Relaxed structures: ZnZrN2

Films of ZnZrN2 with (11-20) faces were cut to different thicknesses. Each has the bulk's composition, and bare surfaces. Indices refer to the conventional cell of the ordered crystal (P3m1). The in-plane lattice was held at the bulk's, and all atoms relaxed.

ZnZrN2 (P3m1), relaxed in r2SCAN+rVV10:
{"group": "P3m1", "cell": {"a": 3.272, "c": 5.261}, "sites": [["N", "1a", 0, 0, 0.6333], ["N", "1c", "2/3", "1/3", 0.1892], ["Zn", "1a", 0, 0, 0], ["Zr", "1b", "1/3", "2/3", 0.4476]]}

The (11-20) surface of ZnZrN2 (P3m1), 4.9 Å film, relaxed in HSE06:
12
Lattice="5.2859 0 0 0 5.6663 0 0 0 16.2617" pbc="T T F"
Zn 0.341 3.551 6.298
N 1.884 2.556 6.46
N 4.223 4.746 6.548
Zr 2.91 0.772 6.62
Zn 5.229 0.047 8.131
N 3.978 1.664 8.131
Zr 2.907 3.529 8.131
N 1.886 5.507 8.131
Zr 2.91 0.772 9.641
N 4.223 4.746 9.713
N 1.884 2.556 9.802
Zn 0.341 3.551 9.964

The (11-20) surface of ZnZrN2 (P3m1), 4.9 Å film, relaxed in PBEsol:
12
Lattice="5.2378 0 0 0 5.6494 0 0 0 16.2617" pbc="T T F"
Zn 0.335 3.537 6.343
N 1.86 2.549 6.465
Zr 2.89 0.771 6.617
N 4.182 4.725 6.55
Zn 5.177 0.044 8.131
N 3.967 1.664 8.131
Zr 2.88 3.521 8.131
N 1.863 5.502 8.131
Zr 2.89 0.771 9.645
N 4.182 4.725 9.711
N 1.86 2.549 9.797
Zn 0.335 3.537 9.919

The (11-20) surface of ZnZrN2 (P3m1), 4.9 Å film, relaxed in r2SCAN:
12
Lattice="5.2744 0 0 0 5.6795 0 0 0 16.2617" pbc="T T F"
Zn 0.341 3.562 6.317
N 1.87 2.564 6.458
Zr 2.902 0.774 6.61
N 4.221 4.753 6.551
Zn 5.218 0.046 8.131
N 3.982 1.665 8.131
Zr 2.905 3.537 8.131
N 1.875 5.524 8.131
Zr 2.902 0.774 9.652
N 4.221 4.753 9.711
N 1.87 2.564 9.804
Zn 0.341 3.562 9.945

The (11-20) surface of ZnZrN2 (P3m1), 4.9 Å film, relaxed in r2SCAN+rVV10:
12
Lattice="5.26 0 0 0 5.6661 0 0 0 16.2617" pbc="T T F"
Zn 0.336 3.549 6.324
N 1.864 2.558 6.459
Zr 2.895 0.773 6.609
N 4.207 4.74 6.554
Zn 5.205 0.05 8.131
N 3.978 1.664 8.131
Zr 2.9 3.532 8.131
N 1.87 5.512 8.131
Zr 2.895 0.773 9.653
N 4.207 4.74 9.708
N 1.864 2.558 9.803
Zn 0.336 3.549 9.938

The (11-20) surface of ZnZrN2 (P3m1), 6.5 Å film, relaxed in HSE06:
16
Lattice="5.2859 0 0 0 5.6663 0 0 0 17.8925" pbc="T T F"
N 1.882 2.564 6.443
Zn 0.288 3.49 6.366
N 4.228 4.759 6.621
Zr 2.983 0.838 6.72
Zr 2.885 3.622 7.949
N 4.146 1.791 8.109
N 1.897 5.542 8.111
Zn 5.266 0.059 8.16
Zn 5.266 2.893 9.732
N 1.897 2.708 9.782
N 4.146 4.624 9.784
Zr 2.885 0.789 9.944
Zr 2.983 3.671 11.173
N 4.228 1.926 11.271
N 1.882 5.397 11.45
Zn 0.288 0.657 11.527

The (11-20) surface of ZnZrN2 (P3m1), 6.5 Å film, relaxed in PBEsol:
16
Lattice="5.2378 0 0 0 5.6494 0 0 0 17.8925" pbc="T T F"
Zn 0.27 3.461 6.426
N 1.853 2.549 6.452
N 4.194 4.746 6.629
Zr 2.974 0.841 6.718
Zr 2.845 3.617 7.958
N 4.137 1.797 8.115
N 1.876 5.54 8.118
Zn 5.209 0.046 8.188
Zn 5.209 2.87 9.704
N 1.876 2.715 9.774
N 4.137 4.622 9.777
Zr 2.845 0.792 9.935
Zr 2.974 3.666 11.175
N 4.194 1.922 11.264
N 1.853 5.374 11.441
Zn 0.27 0.637 11.467

The (11-20) surface of ZnZrN2 (P3m1), 6.5 Å film, relaxed in r2SCAN:
16
Lattice="5.2744 0 0 0 5.6795 0 0 0 17.8925" pbc="T T F"
N 1.866 2.568 6.437
Zn 0.283 3.494 6.388
N 4.229 4.768 6.623
Zr 2.982 0.842 6.706
Zr 2.872 3.632 7.948
N 4.151 1.795 8.109
N 1.888 5.56 8.109
Zn 5.253 0.06 8.163
Zn 5.253 2.899 9.73
N 1.888 2.72 9.783
N 4.151 4.635 9.783
Zr 2.872 0.792 9.945
Zr 2.982 3.681 11.186
N 4.229 1.928 11.27
Zn 0.283 0.654 11.504
N 1.866 5.408 11.456

The (11-20) surface of ZnZrN2 (P3m1), 6.5 Å film, relaxed in r2SCAN+rVV10:
16
Lattice="5.26 0 0 0 5.6661 0 0 0 17.8925" pbc="T T F"
N 1.859 2.561 6.441
Zn 0.274 3.475 6.402
N 4.217 4.758 6.627
Zr 2.979 0.841 6.706
Zr 2.859 3.625 7.951
N 4.149 1.797 8.11
N 1.884 5.552 8.113
Zn 5.237 0.054 8.178
Zn 5.237 2.887 9.715
N 1.884 2.719 9.78
N 4.149 4.63 9.783
Zr 2.859 0.792 9.941
Zr 2.979 3.674 11.187
N 4.217 1.925 11.265
Zn 0.274 0.642 11.491
N 1.859 5.394 11.452

The (11-20) surface of ZnZrN2 (P3m1), 8.2 Å film, relaxed in HSE06:
20
Lattice="5.2859 0 0 0 5.6663 0 0 0 19.5234" pbc="T T F"
Zn 0.382 3.587 6.306
N 1.942 2.603 6.426
N 4.265 4.785 6.583
Zr 3.024 0.867 6.668
Zr 2.922 3.644 8.014
N 1.893 5.561 8.039
N 4.099 1.76 8.18
Zn 5.235 5.653 8.215
Zr 2.733 0.869 9.762
N 1.872 2.768 9.762
Zn 5.229 2.819 9.762
N 4.217 4.618 9.762
N 4.099 1.76 11.344
Zn 5.235 5.653 11.309
Zr 2.922 3.644 11.51
N 1.893 5.561 11.485
Zr 3.024 0.867 12.856
N 4.265 4.785 12.94
N 1.942 2.603 13.097
Zn 0.382 3.587 13.218

The (11-20) surface of ZnZrN2 (P3m1), 8.2 Å film, relaxed in PBEsol:
20
Lattice="5.2378 0 0 0 5.6494 0 0 0 19.5234" pbc="T T F"
N 1.923 2.592 6.433
Zn 0.384 3.575 6.357
N 4.237 4.771 6.592
Zr 3.015 0.869 6.669
Zr 2.902 3.637 8.023
N 1.865 5.547 8.032
N 4.077 1.754 8.2
Zn 5.18 5.636 8.24
Zr 2.671 0.867 9.762
N 1.838 2.777 9.762
Zn 5.16 2.784 9.762
N 4.18 4.601 9.762
N 4.077 1.754 11.323
Zn 5.18 5.636 11.284
Zr 2.902 3.637 11.5
N 1.865 5.547 11.491
Zr 3.015 0.869 12.854
N 4.237 4.771 12.931
N 1.923 2.592 13.09
Zn 0.384 3.575 13.166

The (11-20) surface of ZnZrN2 (P3m1), 8.2 Å film, relaxed in r2SCAN:
20
Lattice="5.2744 0 0 0 5.6795 0 0 0 19.5234" pbc="T T F"
Zn 0.384 3.597 6.322
N 1.93 2.61 6.418
N 4.268 4.795 6.583
Zr 3.026 0.872 6.654
Zr 2.918 3.654 8.008
N 1.881 5.575 8.028
N 4.1 1.761 8.184
Zn 5.222 5.665 8.224
Zr 2.703 0.874 9.762
N 1.855 2.781 9.762
Zn 5.208 2.817 9.762
N 4.219 4.626 9.762
N 4.1 1.761 11.339
Zn 5.222 5.665 11.299
Zr 2.918 3.654 11.515
N 1.881 5.575 11.495
Zr 3.026 0.872 12.87
N 4.268 4.795 12.94
N 1.93 2.61 13.105
Zn 0.384 3.597 13.201

The (11-20) surface of ZnZrN2 (P3m1), 8.2 Å film, relaxed in r2SCAN+rVV10:
20
Lattice="5.26 0 0 0 5.6661 0 0 0 19.5234" pbc="T T F"
Zn 0.378 3.582 6.335
N 1.924 2.602 6.422
N 4.256 4.783 6.589
Zr 3.02 0.869 6.654
Zr 2.909 3.646 8.013
N 1.875 5.564 8.03
N 4.095 1.759 8.187
Zn 5.208 5.655 8.231
Zr 2.696 0.869 9.762
N 1.849 2.778 9.762
Zn 5.191 2.806 9.762
N 4.206 4.617 9.762
N 4.095 1.759 11.336
Zn 5.208 5.655 11.292
Zr 2.909 3.646 11.51
N 1.875 5.564 11.493
Zr 3.02 0.869 12.869
N 4.256 4.783 12.935
N 1.924 2.602 13.101
Zn 0.378 3.582 13.189

The (11-20) surface of ZnZrN2 (P3m1), 9.8 Å film, relaxed in HSE06:
24
Lattice="5.2859 0 0 0 5.6663 0 0 0 21.1542" pbc="T T F"
Zn 0.36 3.558 6.337
N 1.944 2.611 6.421
N 4.276 4.794 6.614
Zr 3.033 0.873 6.693
Zr 2.917 3.655 7.964
N 4.148 1.806 8.135
N 1.923 5.58 8.074
Zn 5.271 0.024 8.22
N 1.87 2.761 9.723
Zr 2.832 0.88 9.846
Zn 5.222 2.803 9.758
N 4.208 4.655 9.813
N 4.208 1.822 11.341
Zr 2.832 3.713 11.308
N 1.87 5.594 11.431
Zn 5.222 5.636 11.396
Zn 5.271 2.857 12.934
N 4.148 4.639 13.019
N 1.923 2.746 13.08
Zr 2.917 0.822 13.19
N 4.276 1.961 14.54
Zr 3.033 3.706 14.461
N 1.944 5.444 14.733
Zn 0.36 0.725 14.818

The (11-20) surface of ZnZrN2 (P3m1), 9.8 Å film, relaxed in PBEsol:
24
Lattice="5.2378 0 0 0 5.6494 0 0 0 21.1542" pbc="T T F"
N 1.919 2.596 6.433
Zn 0.352 3.537 6.394
N 4.245 4.779 6.624
Zr 3.022 0.873 6.694
Zr 2.888 3.646 7.978
N 4.134 1.805 8.148
N 1.9 5.57 8.08
Zn 5.219 0.023 8.242
N 1.839 2.756 9.721
Zr 2.801 0.876 9.844
Zn 5.161 2.792 9.757
N 4.179 4.643 9.812
N 4.179 1.818 11.343
Zr 2.801 3.7 11.31
N 1.839 5.58 11.433
Zn 5.161 5.617 11.398
Zn 5.219 2.848 12.912
N 4.134 4.63 13.006
N 1.9 2.746 13.074
Zr 2.888 0.822 13.177
N 4.245 1.954 14.53
Zr 3.022 3.698 14.46
N 1.919 5.421 14.722
Zn 0.352 0.712 14.76

The (11-20) surface of ZnZrN2 (P3m1), 9.8 Å film, relaxed in r2SCAN:
24
Lattice="5.2744 0 0 0 5.6795 0 0 0 21.1542" pbc="T T F"
N 1.93 2.616 6.411
Zn 0.358 3.564 6.353
N 4.278 4.803 6.612
Zr 3.034 0.877 6.676
Zr 2.908 3.664 7.957
N 4.152 1.808 8.133
N 1.913 5.596 8.066
Zn 5.259 0.023 8.224
N 1.855 2.769 9.719
Zr 2.819 0.883 9.842
Zn 5.204 2.809 9.76
N 4.211 4.666 9.811
N 4.211 1.826 11.343
Zr 2.819 3.723 11.312
N 1.855 5.608 11.435
Zn 5.204 5.649 11.394
Zn 5.259 2.863 12.931
N 4.152 4.648 13.021
N 1.913 2.756 13.088
Zr 2.908 0.824 13.197
N 4.278 1.963 14.543
Zr 3.034 3.716 14.479
N 1.93 5.456 14.743
Zn 0.358 0.724 14.801

The (11-20) surface of ZnZrN2 (P3m1), 9.8 Å film, relaxed in r2SCAN+rVV10:
24
Lattice="5.26 0 0 0 5.6661 0 0 0 21.1542" pbc="T T F"
N 1.924 2.608 6.416
Zn 0.352 3.547 6.368
N 4.267 4.792 6.619
Zr 3.029 0.875 6.677
Zr 2.9 3.657 7.964
N 4.147 1.807 8.138
N 1.908 5.585 8.071
Zn 5.245 0.024 8.236
N 1.848 2.764 9.719
Zr 2.809 0.879 9.841
Zn 5.187 2.802 9.758
N 4.2 4.656 9.811
N 4.2 1.823 11.343
Zr 2.809 3.712 11.313
N 1.848 5.597 11.435
Zn 5.187 5.635 11.396
Zn 5.245 2.857 12.919
N 4.147 4.64 13.016
N 1.908 2.752 13.083
Zr 2.9 0.824 13.19
N 4.267 1.959 14.535
Zr 3.029 3.708 14.477
N 1.924 5.441 14.738
Zn 0.352 0.714 14.786
